Relaxed structures: In6ReO12

One point defect at a time was put into In6ReO12: O interstitial; Cu interstitial. The perfect cell has 38 atoms. Its lattice was held, and the atoms relaxed.

In6ReO12 (R-3), spin-polarized, relaxed in r2SCAN:
{"group": "R-3", "cell": {"a": 9.528, "c": 8.928}, "sites": [["In", "18f", 0.0329, 0.2483, 0.645], ["O", "18f", 0.0156, 0.177, 0.8838], ["O", "18f", 0.0198, 0.2185, 0.3943], ["Re", "3a", 0, 0, 0]]}

In6ReO12 (R-3), spin-polarized, relaxed in PBEsol:
{"group": "R-3", "cell": {"a": 9.525, "c": 8.941}, "sites": [["In", "18f", 0.0334, 0.2489, 0.6448], ["O", "18f", 0.016, 0.1763, 0.8833], ["O", "18f", 0.0201, 0.2189, 0.3948], ["Re", "3a", 0, 0, 0]]}

In6ReO12 (R-3), spin-polarized, relaxed in HSE06:
{"group": "R-3", "cell": {"a": 9.512, "c": 8.912}, "sites": [["In", "18f", 0.032, 0.2474, 0.6449], ["O", "18f", 0.0129, 0.1749, 0.8839], ["O", "18f", 0.0191, 0.2186, 0.3943], ["Re", "3a", 0, 0, 0]]}

A neutral O interstitial in In6ReO12 (R-3), 38-atom cell, spin-polarized, relaxed in r2SCAN:
{"group": "R3", "cell": {"a": 9.528, "c": 17.855}, "sites": [["In", "9b", 0.0358, 0.2437, 0.6793], ["In", "9b", 0.044, 0.2535, 0.1746], ["In", "9b", 0.1097, 0.6897, 0.4897], ["In", "9b", 0.1287, 0.7004, 0.9916], ["O", "3a", 0, 0, 0.3883], ["O", "9b", 0.0141, 0.2158, 0.8032], ["O", "9b", 0.0237, 0.2403, 0.2995], ["O", "9b", 0.0439, 0.1777, 0.5453], ["O", "9b", 0.1367, 0.6886, 0.36], ["O", "9b", 0.1526, 0.6983, 0.8705], ["O", "9b", 0.153, 0.7293, 0.1134], ["O", "9b", 0.1674, 0.0142, 0.0587], ["O", "9b", 0.168, 0.1601, 0.9409], ["Re", "3a", 0, 0, 0.4888], ["Re", "3a", 0, 0, 0.9988]]}

A neutral O interstitial in In6ReO12 (R-3), 38-atom cell, spin-polarized, relaxed in PBEsol:
{"group": "R3", "cell": {"a": 9.525, "c": 17.882}, "sites": [["In", "9b", 0.0356, 0.2439, 0.6796], ["In", "9b", 0.0444, 0.254, 0.1745], ["In", "9b", 0.1098, 0.6902, 0.4898], ["In", "9b", 0.1283, 0.7012, 0.9915], ["O", "3a", 0, 0, 0.3884], ["O", "9b", 0.0142, 0.2158, 0.8032], ["O", "9b", 0.0247, 0.2402, 0.2993], ["O", "9b", 0.0442, 0.1784, 0.5452], ["O", "9b", 0.1365, 0.6885, 0.3603], ["O", "9b", 0.1528, 0.6988, 0.8705], ["O", "9b", 0.1535, 0.7294, 0.1134], ["O", "9b", 0.1677, 0.0141, 0.0587], ["O", "9b", 0.1678, 0.1607, 0.9409], ["Re", "3a", 0, 0, 0.4888], ["Re", "3a", 0, 0, 0.9988]]}

A neutral Cu interstitial in In6ReO12 (R-3), 38-atom cell, spin-polarized, relaxed in r2SCAN:
{"group": "R3", "cell": {"a": 9.528, "c": 17.855}, "sites": [["Cu", "3a", 0, 0, 0.3541], ["In", "9b", 0.0335, 0.2581, 0.6774], ["In", "9b", 0.0351, 0.2426, 0.1776], ["In", "9b", 0.0977, 0.7179, 0.9884], ["In", "9b", 0.1241, 0.6995, 0.4875], ["O", "9b", 0.0026, 0.8368, 0.4439], ["O", "9b", 0.019, 0.2093, 0.3023], ["O", "9b", 0.0218, 0.2262, 0.8022], ["O", "9b", 0.0544, 0.2041, 0.0567], ["O", "9b", 0.1312, 0.6907, 0.8643], ["O", "9b", 0.139, 0.6853, 0.3646], ["O", "9b", 0.1683, 0.0078, 0.5613], ["O", "9b", 0.1895, 0.7257, 0.6067], ["Re", "3a", 0, 0, 0.5048], ["Re", "3a", 0, 0, 0.9991]]}

A neutral Cu interstitial in In6ReO12 (R-3), 38-atom cell, spin-polarized, relaxed in PBEsol:
{"group": "R3", "cell": {"a": 9.525, "c": 17.882}, "sites": [["Cu", "3a", 0, 0, 0.3545], ["In", "9b", 0.0312, 0.2549, 0.6773], ["In", "9b", 0.0365, 0.2451, 0.1781], ["In", "9b", 0.0989, 0.718, 0.9886], ["In", "9b", 0.1224, 0.6997, 0.487], ["O", "9b", 0.0193, 0.2097, 0.3033], ["O", "9b", 0.0216, 0.2259, 0.8014], ["O", "9b", 0.0503, 0.1972, 0.0565], ["O", "9b", 0.1325, 0.6917, 0.8651], ["O", "9b", 0.1372, 0.6841, 0.3641], ["O", "9b", 0.1677, 0.669, 0.1106], ["O", "9b", 0.1684, 0.4974, 0.2278], ["O", "9b", 0.1912, 0.7198, 0.6064], ["Re", "3a", 0, 0, 0.5048], ["Re", "3a", 0, 0, 0.999]]}

A neutral Cu interstitial in In6ReO12 (R-3), 38-atom cell, spin-polarized, relaxed in HSE06:
{"group": "R3", "cell": {"a": 9.512, "c": 17.825}, "sites": [["Cu", "3a", 0, 0, 0.3468], ["In", "9b", 0.0334, 0.2412, 0.1778], ["In", "9b", 0.0339, 0.2579, 0.6778], ["In", "9b", 0.0974, 0.72, 0.9892], ["In", "9b", 0.1242, 0.6995, 0.488], ["O", "9b", 0.0051, 0.8403, 0.4439], ["O", "9b", 0.0168, 0.212, 0.3014], ["O", "9b", 0.0218, 0.2259, 0.8025], ["O", "9b", 0.0541, 0.2045, 0.0573], ["O", "9b", 0.1299, 0.6893, 0.8645], ["O", "9b", 0.1379, 0.6853, 0.3651], ["O", "9b", 0.1662, 0.0083, 0.5609], ["O", "9b", 0.189, 0.7259, 0.607], ["Re", "3a", 0, 0, 0.5043], ["Re", "3a", 0, 0, 0.9995]]}
